Monoclinic CaLa2TiP4 from first principles

CaLa2TiP4 was built from CaY2HfP4 (P2/m) by replacing Hf by Ti, then replacing Y by La.

We optimised the atoms and lattice with plane-wave r2SCAN in VASP, keeping the symmetry. We then ran the hybrid HSE06 (VASP) on the result. For comparison we relaxed it with PBEsol (VASP) and the machine-learned potential MACE-MPA-0.

Computing times, on virtual CPUs of a shared Intel Xeon server
Method | k-points | One run
r2SCAN (VASP) | 6×9×6 | not given
r2SCAN (GPAW) | 6×9×6 | 14 min on 8 CPUs
PBEsol (VASP) | 6×9×6 | not given
SCAN+rVV10 (VASP) | 6×9×6 | not given
HSE06 (VASP) | 6×8×6 | not given
MACE-MPA-0 | n/a | under 1 s on 1 CPU
One run is the wall time to compute the 8-atom cell from scratch, at fixed geometry with those k-points, plus any analysis of its bands, orbitals and charges, which differs between methods. HSE06 (VASP) takes its exact exchange from every second k-point along each axis.

The formation energy's elemental references include orthorhombic P. HSE06 tends to make a metal's bands too wide and its moments too large, so a GGA is often nearer to measurement. The density of states is a broadened average over interpolated bands, and can be 20% or more from the value at the Fermi level itself.

The crystal is monoclinic, P2/m (No. 10), with a = 6.905 Å, b = 4.054 Å, c = 7.074 Å, β = 109.3°. Its sites are P 2m (0.216, 0, 0.722), 2n (0.225, 1/2, 0.266); Ca 1a (0, 0, 0); La 1e (1/2, 1/2, 0), 1g (1/2, 0, 1/2); Ti 1f (0, 1/2, 1/2).

At 0 K, MACE-MPA-0 finds a vibration that is very soft or unstable.

Property | Method and value
Formation energy (eV/atom) | r2SCAN gives −1.404, PBEsol gives −1.227, MACE-MPA-0 gives −1.228
Volume per atom (Å³) | r2SCAN gives 23.37, PBEsol gives 22.36, MACE-MPA-0 gives 23.13
Bulk modulus (GPa) | MACE-MPA-0 gives 73
Density of states at E_F (states/eV per atom) | r2SCAN gives 0.16, HSE06 gives 0.09, PBEsol gives 0.23

It has no band gap in r2SCAN, and the states at the Fermi level are mainly P p and Ti d. It has none in HSE06 either.